Relaxed structures: AgHF2

Hydrostatic pressure was applied to AgHF2. The atoms and the lattice relaxed at each pressure.

AgHF2 (R-3m), relaxed in PBEsol (Quantum ESPRESSO):
{"group": "R-3m", "cell": {"a": 3.711, "c": 14.01}, "sites": [["Ag", "3a", 0, 0, 0], ["F", "6c", 0, 0, 0.4183], ["H", "3b", 0, 0, 0.5]]}

AgHF2 (R-3m), at 4 GPa, relaxed in PBEsol (Quantum ESPRESSO):
{"group": "R-3m", "cell": {"a": 3.027, "c": 16.734}, "sites": [["Ag", "3a", 0, 0, 0], ["F", "6c", 0, 0, 0.4321], ["H", "3b", 0, 0, 0.5]]}

AgHF2 (R-3m), at 8 GPa, relaxed in PBEsol (Quantum ESPRESSO):
{"group": "R-3m", "cell": {"a": 2.901, "c": 16.956}, "sites": [["Ag", "3a", 0, 0, 0], ["F", "6c", 0, 0, 0.4334], ["H", "3b", 0, 0, 0.5]]}

AgHF2 (R-3m), at 12 GPa, relaxed in PBEsol (Quantum ESPRESSO):
{"group": "R-3m", "cell": {"a": 2.827, "c": 17.026}, "sites": [["Ag", "3a", 0, 0, 0], ["F", "6c", 0, 0, 0.434], ["H", "3b", 0, 0, 0.5]]}
